Relaxed structures from a DFT study of Ta on In's site in InAs (F-43m)

They can include metastable forms and reference structures, such as a clean host or a free molecule. Learned potentials proposed many of the starting structures, and made any amorphous part.

A periodic cell (As27In26Ta, net moment 2 μB), relaxed in HSE06:
54
Lattice="9.1235 0 -9.1235 0 9.1235 -9.1235 9.1235 9.1235 0" pbc="T T T"
As 10.581 10.585 -16.791
As 16.77 16.764 -16.773
As 13.679 13.678 -16.724
In 9.125 6.09 -15.203
In 12.167 9.139 -15.203
As 10.649 7.608 -13.683
As 7.6 10.644 -13.684
As 13.687 10.67 -13.682
As 10.647 13.677 -13.692
As 16.727 13.683 -13.679
As 13.684 16.733 -13.685
In 6.082 6.088 -12.163
In 9.123 9.126 -12.165
In 15.208 9.133 -12.162
In 12.158 12.171 -12.152
As 10.645 4.566 -10.646
As 7.604 7.604 -10.643
As 13.682 7.606 -10.646
As 4.565 10.645 -10.646
As 10.64 10.641 -10.641
As 16.787 10.589 -10.581
As 7.604 13.682 -10.644
As 13.689 13.683 -10.641
As 10.598 16.764 -10.598
In 6.089 3.035 -9.117
In 3.043 6.091 -9.117
In 9.123 6.084 -9.123
In 15.205 6.083 -9.124
In 6.084 9.127 -9.123
In 12.164 9.125 -9.121
In 9.126 12.169 -9.12
Ta 9.12 18.211 -9.126
As 7.6 4.566 -7.601
As 4.566 7.609 -7.596
As 10.642 7.602 -7.604
As 7.606 10.641 -7.605
As 13.68 10.644 -7.601
As 10.644 13.686 -7.601
In 6.088 0.003 -6.09
In 3.042 3.049 -6.08
In 9.119 3.035 -6.09
In 6.082 6.086 -6.077
In 12.166 6.087 -6.081
In 9.126 9.126 -6.08
In 6.094 12.172 -6.088
As 4.561 4.562 -4.561
As 7.602 7.605 -4.563
As 10.645 10.645 -4.563
In 3.035 0.004 -3.032
In 0.004 3.037 -3.032
In 6.083 3.047 -3.041
In 3.044 6.087 -3.042
In 9.127 6.082 -3.043
In 3.033 3.036 -0.005

A periodic cell (As27In26Ta, charge -2, net moment 2 μB), relaxed in HSE06:
54
Lattice="9.1235 0 -9.1235 0 9.1235 -9.1235 9.1235 9.1235 0" pbc="T T T"
In 12.187 12.178 -18.234
As 16.963 16.747 -16.977
As 10.636 10.658 -16.723
As 13.68 13.715 -16.707
In 15.345 18.079 -15.345
In 9.141 12.188 -15.169
In 15.197 12.171 -15.202
In 12.221 15.259 -15.147
As 10.631 7.59 -13.703
As 7.582 10.621 -13.738
As 13.686 10.634 -13.686
As 10.67 13.72 -13.677
As 16.71 13.72 -13.693
As 13.692 16.869 -13.676
In 12.167 6.099 -12.161
In 9.112 9.14 -12.191
In 15.221 9.13 -12.151
In 6.053 12.097 -12.188
In 12.175 12.17 -12.169
In 18.229 12.186 -12.187
In 15.159 15.253 -12.212
In 9.13 15.192 -12.115
In 12.008 18.076 -12.033
As 7.594 7.608 -10.655
As 4.498 10.613 -10.668
As 10.651 10.632 -10.65
As 7.568 13.628 -10.674
As 13.687 13.714 -10.653
As 10.644 4.572 -10.644
As 13.705 7.595 -10.63
As 16.753 10.64 -10.626
As 10.388 16.745 -10.402
Ta 9.135 0.156 -9.109
In 9.131 6.107 -9.116
In 6.053 9.137 -9.14
In 12.196 9.143 -9.107
In 9.119 12.163 -9.127
In 15.195 12.177 -9.136
In 6.127 15.19 -9.11
In 12.109 15.199 -9.138
As 7.608 4.571 -7.599
As 4.543 7.589 -7.618
As 10.662 7.614 -7.585
As 7.592 10.63 -7.6
As 13.743 10.627 -7.582
As 10.667 13.633 -7.581
In 6.086 6.099 -6.082
In 3.034 9.124 -6.09
In 9.136 9.143 -6.054
In 12.187 12.108 -6.062
In 9.112 15.202 -6.139
As 4.561 4.559 -4.563
As 7.616 7.594 -4.543
As 10.659 10.632 -4.51

A periodic cell (As27In26Ta, charge -3, net moment 1 μB), relaxed in HSE06:
54
Lattice="9.1235 0 -9.1235 0 9.1235 -9.1235 9.1235 9.1235 0" pbc="T T T"
In 12.209 12.187 -18.222
As 17.021 16.756 -17.029
As 10.648 10.656 -16.719
As 13.698 13.723 -16.692
In 15.38 18.028 -15.379
In 9.151 12.188 -15.159
In 15.189 12.154 -15.196
In 12.232 15.267 -15.139
As 7.582 10.607 -13.759
As 10.621 7.575 -13.709
As 13.683 10.613 -13.689
As 10.689 13.719 -13.673
As 16.693 13.721 -13.7
As 13.694 16.895 -13.678
In 12.17 6.102 -12.159
In 9.112 9.142 -12.196
In 6.053 12.08 -12.199
In 12.181 12.155 -12.177
In 18.223 12.19 -12.199
In 15.147 15.259 -12.222
In 9.138 15.186 -12.118
In 11.986 18.05 -12.017
As 7.596 7.604 -10.655
As 4.488 10.61 -10.674
As 7.568 13.614 -10.686
As 13.688 13.708 -10.668
As 10.649 4.561 -10.645
As 13.715 7.588 -10.624
As 10.653 10.622 -10.648
As 16.771 10.624 -10.626
As 10.357 16.759 -10.377
In 15.194 12.167 -9.152
In 12.103 15.189 -9.155
Ta 9.153 0.194 -9.111
In 9.133 6.099 -9.117
In 6.05 9.141 -9.142
In 12.203 9.143 -9.104
In 9.123 12.162 -9.129
In 6.142 15.188 -9.11
As 7.609 4.556 -7.603
As 4.538 7.575 -7.631
As 10.661 7.61 -7.586
As 7.595 10.625 -7.603
As 13.767 10.614 -7.582
As 10.683 13.617 -7.578
In 9.108 15.188 -6.152
In 6.089 6.097 -6.087
In 3.036 9.104 -6.088
In 9.14 9.146 -6.051
In 12.205 12.091 -6.062
As 4.564 4.555 -4.563
As 7.624 7.585 -4.545
As 10.665 10.631 -4.502
In 6.1 9.124 -3.032

A periodic cell (As27In26Ta, charge -1, net moment 3 μB), relaxed in HSE06:
54
Lattice="9.1235 0 -9.1235 0 9.1235 -9.1235 9.1235 9.1235 0" pbc="T T T"
In 12.16 12.153 -18.23
In 15.226 15.222 -18.229
As 16.817 16.791 -16.825
As 10.621 10.594 -16.745
As 13.682 13.686 -16.731
In 12.165 9.124 -15.202
In 9.14 12.154 -15.206
In 15.196 12.171 -15.198
In 12.176 15.202 -15.196
In 18.225 15.228 -15.228
In 15.243 18.218 -15.243
As 10.639 7.597 -13.688
As 7.598 10.639 -13.692
As 13.682 10.642 -13.687
As 10.644 13.685 -13.688
As 16.73 13.686 -13.683
As 13.685 16.753 -13.685
In 12.162 6.087 -12.159
In 9.124 9.127 -12.167
In 15.207 9.128 -12.165
In 18.228 12.149 -12.155
In 6.085 12.162 -12.16
In 12.172 12.171 -12.172
In 15.195 15.203 -12.173
In 9.143 15.221 -12.146
In 12.127 18.219 -12.128
As 10.644 4.551 -10.645
As 7.599 7.598 -10.646
As 13.69 7.599 -10.641
As 4.553 10.64 -10.648
As 10.647 10.647 -10.645
As 16.761 10.575 -10.611
As 7.6 13.69 -10.648
As 13.687 13.686 -10.634
As 10.545 16.791 -10.555
Ta 9.133 0.057 -9.115
In 9.124 6.077 -9.121
In 6.079 9.128 -9.121
In 12.171 9.126 -9.122
In 15.217 12.147 -9.14
In 9.124 12.177 -9.122
In 12.139 15.228 -9.142
As 7.602 4.551 -7.602
As 4.558 7.597 -7.606
As 10.647 7.598 -7.599
As 7.602 10.647 -7.6
As 13.693 10.642 -7.598
As 10.647 13.691 -7.598
In 3.041 3.041 -6.082
In 6.088 6.087 -6.084
In 9.124 9.126 -6.075
As 4.563 4.561 -4.56
As 7.606 7.598 -4.557
As 10.648 10.643 -4.554

A periodic cell (As27In26Ta, charge -4, net moment 2 μB), relaxed in HSE06:
54
Lattice="9.1235 0 -9.1235 0 9.1235 -9.1235 9.1235 9.1235 0" pbc="T T T"
In 12.202 12.203 -18.215
As 17.069 16.778 -17.047
As 10.691 10.672 -16.687
As 13.697 13.76 -16.707
In 15.387 18.016 -15.402
In 9.152 12.191 -15.179
In 15.19 12.198 -15.21
In 12.224 15.295 -15.151
As 7.585 10.614 -13.771
As 10.644 7.583 -13.698
As 13.687 10.666 -13.705
As 10.678 13.741 -13.691
As 16.707 13.741 -13.705
As 13.69 16.911 -13.677
In 12.173 6.091 -12.15
In 9.11 9.145 -12.213
In 6.062 12.083 -12.201
In 12.175 12.184 -12.196
In 18.211 12.193 -12.19
In 15.149 15.272 -12.228
In 9.146 15.219 -12.122
In 11.974 18.054 -12.003
As 7.595 7.625 -10.66
As 4.486 10.628 -10.668
As 10.648 10.648 -10.671
As 16.756 10.605 -10.654
As 7.573 13.638 -10.693
As 13.691 13.716 -10.674
As 10.643 4.564 -10.638
As 13.714 7.607 -10.636
As 10.349 16.773 -10.349
In 15.208 12.161 -9.175
In 12.113 15.198 -9.153
Ta 9.175 0.255 -9.107
In 9.128 6.114 -9.126
In 6.044 9.151 -9.147
In 12.198 9.164 -9.129
In 9.124 12.184 -9.139
In 6.159 15.229 -9.111
As 7.616 4.555 -7.622
As 4.554 7.582 -7.627
As 10.655 7.643 -7.601
As 13.77 10.617 -7.599
As 7.588 10.656 -7.613
As 10.695 13.615 -7.577
In 9.132 15.206 -6.154
In 6.098 6.086 -6.101
In 3.057 9.11 -6.08
In 9.126 9.167 -6.062
In 12.216 12.082 -6.057
As 4.572 4.558 -4.563
As 7.618 7.6 -4.559
As 10.655 10.636 -4.502
In 6.08 9.144 -3.064

A periodic cell (As27In26Ta, charge +1, net moment 1 μB), relaxed in DD-RSH-CAM:
54
Lattice="9.1235 0 -9.1235 0 9.1235 -9.1235 9.1235 9.1235 0" pbc="T T T"
As 10.565 10.552 -16.813
As 16.749 16.773 -16.783
As 13.669 13.675 -16.723
As 10.646 7.609 -13.673
As 7.612 10.64 -13.675
As 13.682 10.676 -13.686
As 10.655 13.684 -13.684
As 16.718 13.684 -13.684
As 13.686 16.731 -13.685
In 6.085 6.093 -12.159
In 9.127 9.125 -12.149
In 12.159 12.169 -12.145
As 10.639 4.574 -10.641
As 7.603 7.604 -10.644
As 13.672 7.609 -10.647
As 4.577 10.646 -10.644
As 10.643 10.644 -10.639
As 16.797 10.559 -10.568
As 7.61 13.681 -10.639
As 13.699 13.678 -10.643
As 10.628 16.779 -10.582
In 6.087 3.041 -9.095
In 3.063 6.073 -9.094
In 9.124 6.1 -9.123
In 6.092 9.125 -9.123
In 12.157 9.125 -9.121
In 9.123 12.157 -9.121
Ta 9.116 18.197 -9.127
As 7.607 4.573 -7.607
As 4.576 7.609 -7.596
As 10.643 7.604 -7.603
As 7.603 10.643 -7.605
As 13.671 10.645 -7.603
As 10.635 13.68 -7.606
In 6.076 0.031 -6.075
In 3.035 3.054 -6.075
In 9.096 3.056 -6.073
In 0.025 6.084 -6.069
In 6.08 6.08 -6.074
In 12.164 6.095 -6.085
In 3.05 9.117 -6.071
In 9.12 9.123 -6.093
In 6.091 12.168 -6.096
As 4.561 4.558 -4.561
As 7.602 7.607 -4.569
As 10.635 10.638 -4.572
In 6.07 9.117 -3.055
In 3.052 0.032 -3.047
In 0.031 3.054 -3.047
In 6.091 3.054 -3.045
In 3.048 6.081 -3.045
In 9.106 6.085 -3.045
In 3.037 3.042 -0.027
In 6.061 6.07 -0.022

A periodic cell (As27In26Ta, net moment 2 μB), relaxed in DD-RSH-CAM:
54
Lattice="9.1235 0 -9.1235 0 9.1235 -9.1235 9.1235 9.1235 0" pbc="T T T"
As 10.581 10.585 -16.791
As 16.77 16.764 -16.773
As 13.679 13.678 -16.724
In 9.125 6.09 -15.203
In 12.167 9.139 -15.203
As 10.649 7.608 -13.683
As 7.6 10.644 -13.684
As 13.687 10.67 -13.682
As 10.647 13.677 -13.692
As 16.727 13.683 -13.679
As 13.684 16.733 -13.685
In 6.082 6.088 -12.163
In 9.123 9.126 -12.165
In 15.208 9.133 -12.162
In 12.158 12.171 -12.152
As 10.645 4.566 -10.646
As 7.604 7.604 -10.643
As 13.682 7.606 -10.646
As 4.565 10.645 -10.646
As 10.64 10.641 -10.641
As 16.787 10.589 -10.581
As 7.604 13.682 -10.644
As 13.689 13.683 -10.641
As 10.598 16.764 -10.598
In 6.089 3.035 -9.117
In 3.043 6.091 -9.117
In 9.123 6.084 -9.123
In 15.205 6.083 -9.124
In 6.084 9.127 -9.123
In 12.164 9.125 -9.121
In 9.126 12.169 -9.12
Ta 9.12 18.211 -9.126
As 7.6 4.566 -7.601
As 4.566 7.609 -7.596
As 10.642 7.602 -7.604
As 7.606 10.641 -7.605
As 13.68 10.644 -7.601
As 10.644 13.686 -7.601
In 6.088 0.003 -6.09
In 3.042 3.049 -6.08
In 9.119 3.035 -6.09
In 6.082 6.086 -6.077
In 12.166 6.087 -6.081
In 9.126 9.126 -6.08
In 6.094 12.172 -6.088
As 4.561 4.562 -4.561
As 7.602 7.605 -4.563
As 10.645 10.645 -4.563
In 3.035 0.004 -3.032
In 0.004 3.037 -3.032
In 6.083 3.047 -3.041
In 3.044 6.087 -3.042
In 9.127 6.082 -3.043
In 3.033 3.036 -0.005

A periodic cell (As27In26Ta, charge -2, net moment 2 μB), relaxed in DD-RSH-CAM:
54
Lattice="9.1235 0 -9.1235 0 9.1235 -9.1235 9.1235 9.1235 0" pbc="T T T"
In 12.187 12.177 -18.233
As 16.967 16.748 -16.982
As 10.637 10.658 -16.721
As 13.679 13.716 -16.706
In 15.35 18.075 -15.349
In 9.142 12.187 -15.169
In 15.197 12.17 -15.203
In 12.222 15.262 -15.147
As 10.629 7.589 -13.705
As 7.581 10.619 -13.742
As 13.686 10.634 -13.686
As 10.671 13.722 -13.677
As 16.708 13.721 -13.693
As 13.692 16.876 -13.675
In 12.167 6.101 -12.161
In 9.111 9.139 -12.192
In 15.22 9.13 -12.152
In 6.05 12.094 -12.19
In 12.174 12.169 -12.169
In 18.228 12.186 -12.186
In 15.158 15.255 -12.212
In 9.132 15.191 -12.114
In 12.004 18.072 -12.029
As 7.594 7.608 -10.655
As 4.494 10.611 -10.671
As 7.566 13.627 -10.677
As 13.688 13.715 -10.654
As 10.645 4.571 -10.644
As 13.706 7.594 -10.628
As 10.65 10.632 -10.649
As 16.753 10.638 -10.628
As 10.383 16.746 -10.399
Ta 9.136 0.167 -9.108
In 9.131 6.105 -9.116
In 6.051 9.137 -9.141
In 12.197 9.143 -9.107
In 9.119 12.165 -9.127
In 15.196 12.176 -9.137
In 6.128 15.189 -9.108
In 12.107 15.199 -9.141
As 7.608 4.57 -7.599
As 4.541 7.588 -7.62
As 10.662 7.615 -7.585
As 7.593 10.629 -7.601
As 13.747 10.625 -7.579
As 10.669 13.632 -7.579
In 6.086 6.1 -6.083
In 3.034 9.124 -6.09
In 9.137 9.143 -6.053
In 12.189 12.106 -6.059
In 9.11 15.203 -6.141
As 4.561 4.561 -4.563
As 7.618 7.593 -4.542
As 10.661 10.63 -4.506

A periodic cell (As27In26Ta, charge -3, net moment 1 μB), relaxed in DD-RSH-CAM:
54
Lattice="9.1235 0 -9.1235 0 9.1235 -9.1235 9.1235 9.1235 0" pbc="T T T"
As 17.022 16.761 -17.03
As 10.653 10.662 -16.713
As 13.691 13.72 -16.7
In 15.379 18.029 -15.379
In 9.15 12.182 -15.162
In 15.186 12.159 -15.194
In 12.233 15.261 -15.14
As 7.577 10.603 -13.758
As 10.62 7.573 -13.71
As 13.681 10.613 -13.692
As 10.683 13.718 -13.678
As 16.703 13.716 -13.695
As 13.694 16.895 -13.678
In 12.172 6.101 -12.16
In 9.113 9.139 -12.197
In 6.056 12.079 -12.195
In 12.184 12.159 -12.181
In 18.224 12.18 -12.193
In 15.149 15.252 -12.224
In 9.146 15.191 -12.113
In 11.985 18.047 -12.016
As 7.591 7.604 -10.659
As 4.488 10.603 -10.677
As 10.655 10.625 -10.651
As 7.569 13.622 -10.684
As 13.692 13.707 -10.662
As 10.649 4.562 -10.644
As 13.717 7.587 -10.624
As 16.768 10.621 -10.629
As 10.351 16.763 -10.373
In 15.2 12.16 -9.154
In 12.096 15.194 -9.163
Ta 9.157 0.212 -9.105
In 9.132 6.101 -9.117
In 6.05 9.14 -9.14
In 12.206 9.142 -9.107
In 3.081 12.179 -9.101
In 9.123 12.164 -9.13
In 6.146 15.192 -9.102
As 7.608 4.557 -7.603
As 4.536 7.574 -7.635
As 10.667 7.611 -7.584
As 7.595 10.629 -7.6
As 13.768 10.612 -7.578
As 10.68 13.624 -7.577
In 9.099 15.193 -6.155
In 6.089 6.1 -6.087
In 3.032 9.105 -6.094
In 9.138 9.143 -6.051
In 12.2 12.089 -6.064
As 4.566 4.552 -4.565
As 7.625 7.585 -4.541
As 10.667 10.624 -4.502
In 6.101 9.126 -3.031

A periodic cell (As27In26Ta, charge -1, net moment 3 μB), relaxed in DD-RSH-CAM:
54
Lattice="9.1235 0 -9.1235 0 9.1235 -9.1235 9.1235 9.1235 0" pbc="T T T"
In 12.159 12.151 -18.228
In 15.226 15.223 -18.229
As 16.818 16.792 -16.828
As 10.62 10.592 -16.746
As 13.682 13.686 -16.731
In 12.165 9.125 -15.203
In 9.142 12.153 -15.207
In 15.196 12.17 -15.199
In 12.175 15.202 -15.196
In 18.224 15.229 -15.229
In 15.244 18.216 -15.244
As 10.639 7.597 -13.688
As 7.598 10.639 -13.693
As 13.682 10.642 -13.687
As 10.644 13.686 -13.688
As 16.731 13.687 -13.683
As 13.684 16.754 -13.685
In 12.162 6.087 -12.158
In 9.124 9.127 -12.168
In 15.207 9.129 -12.165
In 18.226 12.148 -12.154
In 6.085 12.161 -12.161
In 12.172 12.17 -12.172
In 15.195 15.203 -12.172
In 9.143 15.222 -12.146
In 12.125 18.217 -12.126
As 10.644 4.55 -10.645
As 7.6 7.598 -10.646
As 13.691 7.599 -10.641
As 4.552 10.64 -10.648
As 10.646 10.647 -10.644
As 16.762 10.572 -10.61
As 7.6 13.691 -10.648
As 13.687 13.686 -10.634
As 10.542 16.791 -10.553
Ta 9.134 0.059 -9.114
In 9.124 6.075 -9.121
In 6.078 9.128 -9.121
In 12.172 9.126 -9.122
In 15.219 12.145 -9.143
In 9.124 12.178 -9.122
In 12.139 15.23 -9.143
As 7.602 4.55 -7.601
As 4.557 7.598 -7.606
As 10.647 7.599 -7.599
As 7.602 10.647 -7.6
As 13.694 10.642 -7.598
As 10.647 13.693 -7.598
In 3.041 3.04 -6.082
In 6.088 6.087 -6.085
In 9.124 9.126 -6.074
As 4.563 4.562 -4.56
As 7.606 7.598 -4.556
As 10.648 10.643 -4.553

A periodic cell (As27In26Ta, charge -4, net moment 2 μB), relaxed in DD-RSH-CAM:
54
Lattice="9.1235 0 -9.1235 0 9.1235 -9.1235 9.1235 9.1235 0" pbc="T T T"
In 12.202 12.201 -18.213
As 17.076 16.781 -17.053
As 10.696 10.671 -16.682
As 13.697 13.763 -16.706
In 15.392 18.009 -15.408
In 9.154 12.19 -15.179
In 15.19 12.198 -15.211
In 12.227 15.299 -15.148
As 7.58 10.61 -13.778
As 10.642 7.581 -13.698
As 13.687 10.666 -13.705
As 10.679 13.743 -13.692
As 16.706 13.744 -13.705
As 13.69 16.923 -13.676
In 9.109 9.145 -12.216
In 6.06 12.078 -12.204
In 12.173 12.184 -12.196
In 18.208 12.192 -12.19
In 15.147 15.275 -12.231
In 12.172 6.092 -12.148
In 9.15 15.219 -12.119
In 11.968 18.049 -11.998
As 7.594 7.625 -10.66
As 4.481 10.626 -10.672
As 10.646 10.648 -10.67
As 16.753 10.601 -10.659
As 7.569 13.639 -10.697
As 13.692 13.717 -10.675
As 10.642 4.562 -10.637
As 13.716 7.606 -10.633
As 10.343 16.775 -10.342
In 15.209 12.159 -9.178
In 12.111 15.198 -9.157
Ta 9.177 0.271 -9.106
In 9.129 6.113 -9.126
In 6.042 9.151 -9.149
In 12.2 9.165 -9.128
In 9.124 12.188 -9.14
In 6.162 15.23 -9.107
As 7.615 4.552 -7.622
As 4.553 7.58 -7.63
As 10.656 7.644 -7.6
As 13.777 10.614 -7.595
As 7.589 10.656 -7.614
As 10.699 13.614 -7.573
In 9.129 15.207 -6.157
In 6.099 6.087 -6.101
In 3.058 9.107 -6.078
In 9.127 9.167 -6.06
In 12.219 12.078 -6.054
As 4.573 4.56 -4.562
As 7.621 7.598 -4.557
As 10.658 10.634 -4.497
In 6.078 9.142 -3.066

A periodic cell (As27In26Ta, charge +2), relaxed in HSE06:
54
Lattice="9.1235 0 -9.1235 0 9.1235 -9.1235 9.1235 9.1235 0" pbc="T T T"
As 10.529 10.548 -16.848
As 16.771 16.786 -16.771
As 13.678 13.681 -16.714
As 10.643 7.612 -13.669
As 7.614 10.634 -13.664
As 13.685 10.679 -13.685
As 10.658 13.68 -13.692
As 16.716 13.682 -13.678
As 13.685 16.723 -13.685
In 6.09 6.097 -12.155
In 9.129 9.121 -12.14
In 12.152 12.166 -12.146
As 13.691 13.682 -10.65
As 10.637 4.585 -10.638
As 7.603 7.604 -10.643
As 13.669 7.61 -10.643
As 4.585 10.635 -10.634
As 10.643 10.645 -10.643
As 7.613 13.67 -10.635
As 10.604 16.787 -10.593
As 16.83 10.564 -10.533
In 6.061 3.066 -9.062
In 3.068 6.064 -9.07
In 9.124 6.108 -9.123
In 6.106 9.121 -9.117
In 12.141 9.12 -9.127
In 9.123 12.143 -9.122
Ta 9.116 18.188 -9.129
As 7.609 4.584 -7.609
As 4.579 7.611 -7.601
As 10.643 7.603 -7.603
As 7.604 10.644 -7.603
As 13.66 10.634 -7.612
As 10.634 13.669 -7.611
In 6.058 0.063 -6.057
In 3.042 3.053 -6.077
In 9.068 3.068 -6.061
In 0.047 6.064 -6.053
In 6.074 6.08 -6.068
In 12.159 6.099 -6.089
In 3.062 9.094 -6.061
In 9.119 9.118 -6.103
In 6.1 12.166 -6.096
As 4.561 4.554 -4.561
As 7.605 7.61 -4.574
As 10.632 10.633 -4.583
In 3.067 0.064 -3.065
In 0.057 3.066 -3.06
In 3.053 6.081 -3.051
In 9.084 6.063 -3.065
In 6.064 9.095 -3.059
In 6.083 3.054 -3.043
In 3.063 3.068 -0.058
In 6.057 6.063 -0.045

A periodic cell (As27In26Ta, charge +1, atomic moments summing to 0.7 μB), relaxed in HSE06:
54
Lattice="9.1235 0 -9.1235 0 9.1235 -9.1235 9.1235 9.1235 0" pbc="T T T"
As 10.565 10.552 -16.813
As 16.749 16.773 -16.783
As 13.669 13.675 -16.723
As 10.646 7.609 -13.673
As 7.612 10.64 -13.675
As 13.682 10.676 -13.686
As 10.655 13.684 -13.684
As 16.718 13.684 -13.684
As 13.686 16.731 -13.685
In 6.085 6.093 -12.159
In 9.127 9.125 -12.149
In 12.159 12.169 -12.145
As 10.639 4.574 -10.641
As 7.603 7.604 -10.644
As 13.672 7.609 -10.647
As 4.577 10.646 -10.644
As 10.643 10.644 -10.639
As 16.797 10.559 -10.568
As 7.61 13.681 -10.639
As 13.699 13.678 -10.643
As 10.628 16.779 -10.582
In 6.087 3.041 -9.095
In 3.063 6.073 -9.094
In 9.124 6.1 -9.123
In 6.092 9.125 -9.123
In 12.157 9.125 -9.121
In 9.123 12.157 -9.121
Ta 9.116 18.197 -9.127
As 7.607 4.573 -7.607
As 4.576 7.609 -7.596
As 10.643 7.604 -7.603
As 7.603 10.643 -7.605
As 13.671 10.645 -7.603
As 10.635 13.68 -7.606
In 6.076 0.031 -6.075
In 3.035 3.054 -6.075
In 9.096 3.056 -6.073
In 0.025 6.084 -6.069
In 6.08 6.08 -6.074
In 12.164 6.095 -6.085
In 3.05 9.117 -6.071
In 9.12 9.123 -6.093
In 6.091 12.168 -6.096
As 4.561 4.558 -4.561
As 7.602 7.607 -4.569
As 10.635 10.638 -4.572
In 6.07 9.117 -3.055
In 3.052 0.032 -3.047
In 0.031 3.054 -3.047
In 6.091 3.054 -3.045
In 3.048 6.081 -3.045
In 9.106 6.085 -3.045
In 3.037 3.042 -0.027
In 6.061 6.07 -0.022

A periodic cell (As27In26Ta, atomic moments summing to 1.4 μB), relaxed in HSE06:
54
Lattice="9.1235 0 -9.1235 0 9.1235 -9.1235 9.1235 9.1235 0" pbc="T T T"
As 10.581 10.585 -16.791
As 16.77 16.764 -16.773
As 13.679 13.678 -16.724
In 9.125 6.09 -15.203
In 12.167 9.139 -15.203
As 10.649 7.608 -13.683
As 7.6 10.644 -13.684
As 13.687 10.67 -13.682
As 10.647 13.677 -13.692
As 16.727 13.683 -13.679
As 13.684 16.733 -13.685
In 6.082 6.088 -12.163
In 9.123 9.126 -12.165
In 15.208 9.133 -12.162
In 12.158 12.171 -12.152
As 10.645 4.566 -10.646
As 7.604 7.604 -10.643
As 13.682 7.606 -10.646
As 4.565 10.645 -10.646
As 10.64 10.641 -10.641
As 16.787 10.589 -10.581
As 7.604 13.682 -10.644
As 13.689 13.683 -10.641
As 10.598 16.764 -10.598
In 6.089 3.035 -9.117
In 3.043 6.091 -9.117
In 9.123 6.084 -9.123
In 15.205 6.083 -9.124
In 6.084 9.127 -9.123
In 12.164 9.125 -9.121
In 9.126 12.169 -9.12
Ta 9.12 18.211 -9.126
As 7.6 4.566 -7.601
As 4.566 7.609 -7.596
As 10.642 7.602 -7.604
As 7.606 10.641 -7.605
As 13.68 10.644 -7.601
As 10.644 13.686 -7.601
In 6.088 0.003 -6.09
In 3.042 3.049 -6.08
In 9.119 3.035 -6.09
In 6.082 6.086 -6.077
In 12.166 6.087 -6.081
In 9.126 9.126 -6.08
In 6.094 12.172 -6.088
As 4.561 4.562 -4.561
As 7.602 7.605 -4.563
As 10.645 10.645 -4.563
In 3.035 0.004 -3.032
In 0.004 3.037 -3.032
In 6.083 3.047 -3.041
In 3.044 6.087 -3.042
In 9.127 6.082 -3.043
In 3.033 3.036 -0.005

A periodic cell (As27In26Ta, charge -2, atomic moments summing to 1.3 μB), relaxed in HSE06:
54
Lattice="9.1235 0 -9.1235 0 9.1235 -9.1235 9.1235 9.1235 0" pbc="T T T"
In 12.193 12.183 -18.231
As 16.96 16.752 -16.979
As 10.629 10.654 -16.728
As 13.685 13.717 -16.698
In 15.346 18.078 -15.344
In 9.146 12.196 -15.16
In 15.2 12.163 -15.206
In 12.225 15.267 -15.146
As 10.63 7.59 -13.705
As 7.583 10.623 -13.743
As 13.687 10.634 -13.685
As 10.681 13.726 -13.669
As 16.699 13.724 -13.702
As 13.692 16.875 -13.673
In 12.167 6.101 -12.161
In 9.109 9.14 -12.192
In 6.05 12.095 -12.191
In 12.173 12.163 -12.166
In 18.225 12.195 -12.195
In 15.157 15.259 -12.214
In 9.127 15.189 -12.113
In 12.005 18.076 -12.031
As 7.598 7.605 -10.652
As 4.494 10.615 -10.669
As 7.564 13.623 -10.675
As 13.683 13.717 -10.662
As 10.646 4.567 -10.646
As 13.705 7.594 -10.629
As 10.648 10.626 -10.648
As 16.758 10.64 -10.623
As 10.387 16.749 -10.399
Ta 9.132 0.152 -9.11
In 9.132 6.101 -9.116
In 6.052 9.137 -9.145
In 12.196 9.143 -9.105
In 9.119 12.162 -9.127
In 15.189 12.182 -9.137
In 6.125 15.185 -9.112
In 12.11 15.193 -9.136
As 7.608 4.567 -7.598
As 4.543 7.587 -7.621
As 10.659 7.613 -7.587
As 7.595 10.624 -7.605
As 13.746 10.628 -7.581
As 10.667 13.628 -7.579
In 6.087 6.098 -6.083
In 3.039 9.122 -6.089
In 9.139 9.145 -6.054
In 12.191 12.109 -6.058
In 9.114 15.202 -6.14
As 4.561 4.56 -4.562
As 7.618 7.593 -4.544
As 10.659 10.635 -4.506
In 6.096 9.127 -3.03

A periodic cell (As27In26Ta, charge -4), relaxed in HSE06:
54
Lattice="9.1235 0 -9.1235 0 9.1235 -9.1235 9.1235 9.1235 0" pbc="T T T"
In 15.462 15.308 -17.661
As 17.495 17.18 -17.507
As 10.654 10.731 -16.671
As 13.605 13.603 -16.627
In 15.561 17.772 -15.607
In 17.711 15.275 -15.509
In 12.02 9.033 -15.155
In 15.108 12.089 -15.106
In 12.167 15.178 -15.111
As 10.434 7.414 -13.82
As 7.491 10.536 -13.824
As 13.773 16.785 -13.775
As 13.62 10.495 -13.626
As 16.645 13.615 -13.627
As 10.609 13.686 -13.604
In 9.088 9.098 -12.289
In 12.154 6.243 -12.158
In 6.197 12.198 -12.209
In 15.12 15.176 -12.179
In 12.238 18.18 -12.232
In 12.124 12.08 -12.137
In 15.152 9.042 -12.017
In 9.11 15.226 -12.044
As 10.654 4.591 -10.661
As 7.564 7.6 -10.67
As 4.588 10.689 -10.709
As 10.6 10.533 -10.633
As 16.682 10.721 -10.643
As 13.611 13.678 -10.627
As 10.66 16.862 -10.635
As 7.537 13.753 -10.549
As 13.801 7.428 -10.441
In 9.148 12.2 -9.156
In 6.018 3.079 -9.067
In 9.132 6.121 -9.127
In 12.261 9.113 -9.112
In 6.064 9.166 -9.137
In 12.081 15.22 -9.108
As 7.59 4.61 -7.581
As 4.522 7.628 -7.605
As 10.668 7.608 -7.567
As 7.589 10.671 -7.587
As 10.586 13.727 -7.557
As 13.803 10.559 -7.53
In 3.105 3.072 -6.168
In 9.138 9.166 -6.058
In 9.06 3.061 -5.998
In 6.055 6.133 -6.037
As 10.712 10.687 -4.582
As 4.545 4.593 -4.529
As 7.614 7.633 -4.504
In 9.129 12.178 -3.068
Ta 0.398 0.556 -0.381
In 3.065 3.057 -0.017
